Relaxed structures: LaIr2Al2

The outermost plane of Al on both faces of a (100) film of LaIr2Al2 was replaced by Ga, Cd or In. The film has 20 atoms in its cell. They relaxed, at the in-plane lattice that an earlier step gave it.

A (100) film of LaIr2Al2, about 8 Å thick (on the ordered crystal's own axes), relaxed in PBEsol (our DFT code):
20
Lattice="4.2624 0 0 0 10.2043 0 0 0 19.3936" pbc="T T F"
Al 0 1.121 6.301
Al 2.131 4.846 6.493
La 0 7.907 6.598
Ir 0 3.594 6.713
Ir 2.131 10.105 6.671
Ir 2.131 6.402 8.423
La 2.131 2.4 8.503
Al 0 5.039 8.731
Al 2.131 8.859 8.73
Ir 0 10.143 8.652
Ir 2.131 0.061 10.741
Al 0 1.345 10.664
Al 2.131 5.165 10.662
La 0 7.805 10.89
Ir 0 3.802 10.971
Ir 0 0.099 12.723
Ir 2.131 6.611 12.681
La 2.131 2.297 12.795
Al 0 5.359 12.9
Al 2.131 9.084 13.092

A (100) film of LaIr2Al2, about 8 Å thick (on the ordered crystal's own axes), relaxed in r2SCAN (VASP):
20
Lattice="4.2624 0 0 0 10.2043 0 0 0 19.3936" pbc="T T F"
Al 0 1.156 6.261
Al 2.131 4.893 6.507
La 0 7.93 6.519
Ir 2.131 10.145 6.606
Ir 0 3.638 6.658
Ir 2.131 6.431 8.448
La 2.131 2.416 8.517
Ir 0 10.174 8.633
Al 0 5.046 8.711
Al 2.131 8.912 8.68
Al 0 1.293 10.714
Al 2.131 5.158 10.683
Ir 2.131 0.03 10.761
Ir 0 3.773 10.946
La 0 7.788 10.876
Ir 2.131 6.566 12.736
Ir 0 0.059 12.787
La 2.131 2.275 12.875
Al 0 5.311 12.887
Al 2.131 9.048 13.133

A (100) film of LaIr2Al2, about 8 Å thick (on the ordered crystal's own axes), with Ga for the outermost Al, relaxed in PBEsol (our DFT code):
20
Lattice="4.2624 0 0 0 10.2043 0 0 0 19.7938" pbc="T T F"
Ga 0 1.151 6.471
Ga 2.131 4.875 6.615
La 0 7.914 6.809
Ir 0 3.62 6.904
Ir 2.131 10.116 6.917
Ir 2.131 6.395 8.62
La 2.131 2.412 8.667
Al 0 5.035 8.944
Ir 0 10.126 8.858
Al 2.131 8.838 8.955
Al 0 1.366 10.839
Ir 2.131 0.078 10.936
Al 2.131 5.169 10.85
La 0 7.792 11.127
Ir 0 3.809 11.174
Ir 0 0.088 12.877
Ir 2.131 6.584 12.89
La 2.131 2.29 12.985
Ga 0 5.329 13.179
Ga 2.131 9.054 13.323

A (100) film of LaIr2Al2, about 8 Å thick (on the ordered crystal's own axes), with Ga for the outermost Al, relaxed in r2SCAN (VASP):
20
Lattice="4.2624 0 0 0 10.2043 0 0 0 19.7938" pbc="T T F"
Ga 0 1.2 6.42
Ga 2.131 4.94 6.603
La 0 7.932 6.734
Ir 0 3.677 6.855
Ir 2.131 10.16 6.857
Ir 2.131 6.423 8.645
La 2.131 2.433 8.674
Ir 0 10.155 8.838
Al 0 5.046 8.93
Al 2.131 8.888 8.907
Al 0 1.316 10.887
Al 2.131 5.158 10.864
Ir 2.131 0.049 10.955
Ir 0 3.781 11.149
La 0 7.771 11.12
Ir 0 0.044 12.937
Ir 2.131 6.527 12.938
La 2.131 2.272 13.059
Ga 0 5.264 13.19
Ga 2.131 9.004 13.374

A (100) film of LaIr2Al2, about 8 Å thick (on the ordered crystal's own axes), with Cd for the outermost Al, relaxed in PBEsol (our DFT code):
20
Lattice="4.2624 0 0 0 10.2043 0 0 0 19.7938" pbc="T T F"
Cd 0 1.091 6.069
Cd 2.131 5.075 6.169
La 0 7.819 6.844
Ir 0 3.644 6.917
Ir 2.131 9.89 7.023
La 2.131 2.398 8.425
Ir 2.131 6.329 8.665
Al 0 5.015 8.919
Ir 0 10.029 8.874
Al 2.131 8.726 9.121
Al 0 1.478 10.673
Ir 2.131 0.175 10.92
Al 2.131 5.19 10.875
Ir 0 3.875 11.129
La 0 7.806 11.369
Ir 0 0.314 12.771
La 2.131 2.385 12.95
Ir 2.131 6.561 12.877
Cd 0 5.13 13.625
Cd 2.131 9.113 13.725

A (100) film of LaIr2Al2, about 8 Å thick (on the ordered crystal's own axes), with Cd for the outermost Al, relaxed in r2SCAN (VASP):
20
Lattice="4.2624 0 0 0 10.2043 0 0 0 19.7938" pbc="T T F"
Cd 0 1.158 5.974
Cd 2.131 5.122 6.069
La 0 7.845 6.767
Ir 0 3.711 6.904
Ir 2.131 9.923 6.958
La 2.131 2.421 8.416
Ir 2.131 6.342 8.665
Al 0 5.038 8.932
Ir 0 10.047 8.866
Al 2.131 8.763 9.07
Al 0 1.441 10.724
Ir 2.131 0.157 10.927
Al 2.131 5.166 10.861
Ir 0 3.862 11.128
La 0 7.783 11.378
Ir 0 0.282 12.836
Ir 2.131 6.494 12.89
La 2.131 2.36 13.027
Cd 0 5.082 13.725
Cd 2.131 9.046 13.82

A (100) film of LaIr2Al2, about 8 Å thick (on the ordered crystal's own axes), with In for the outermost Al, relaxed in PBEsol (our DFT code):
20
Lattice="4.2624 0 0 0 10.2043 0 0 0 19.7938" pbc="T T F"
In 0 1.175 6.114
In 2.131 5.037 6.135
La 0 7.927 6.762
Ir 0 3.716 6.974
Ir 2.131 9.987 6.958
La 2.131 2.42 8.561
Ir 2.131 6.362 8.593
Ir 0 10.095 8.844
Al 0 5.089 8.999
Al 2.131 8.78 9.037
Al 0 1.424 10.757
Al 2.131 5.115 10.795
Ir 2.131 0.109 10.95
Ir 0 3.842 11.201
La 0 7.785 11.233
Ir 0 0.217 12.836
Ir 2.131 6.488 12.82
La 2.131 2.278 13.031
In 0 5.167 13.658
In 2.131 9.029 13.68

A (100) film of LaIr2Al2, about 8 Å thick (on the ordered crystal's own axes), with In for the outermost Al, relaxed in r2SCAN (VASP):
20
Lattice="4.2624 0 0 0 10.2043 0 0 0 19.7938" pbc="T T F"
In 0 1.222 6.041
In 2.131 5.061 6.075
La 0 7.96 6.663
Ir 2.131 10.005 6.881
Ir 0 3.761 6.952
La 2.131 2.423 8.562
Ir 2.131 6.368 8.595
Ir 0 10.111 8.845
Al 0 5.102 8.999
Al 2.131 8.812 8.982
Al 0 1.392 10.812
Al 2.131 5.103 10.794
Ir 2.131 0.093 10.949
Ir 0 3.836 11.199
La 0 7.781 11.232
Ir 2.131 6.443 12.842
Ir 0 0.2 12.912
La 2.131 2.244 13.13
In 0 5.144 13.719
In 2.131 8.982 13.753
